Relaxed structures: YScGaN3

In YScGaN3, every Ga atom was replaced by B, Al or In. Each began in the structure of YScGaN3, and the atoms and the lattice relaxed within its symmetry.

YScInN3 (Imm2), held on the lattice of YScGaN3, relaxed in PBEsol (VASP):
{"group": "Imm2", "cell": {"a": 3.196, "b": 4.663, "c": 9.493}, "sites": [["In", "2a", 0, 0, 0.3337], ["N", "2b", 0, 0.5, 0.3432], ["N", "2b", 0, 0.5, 0.6568], ["N", "2b", 0, 0.5, 0.9979], ["Sc", "2a", 0, 0, 0.0003], ["Y", "2a", 0, 0, 0.6681]]}
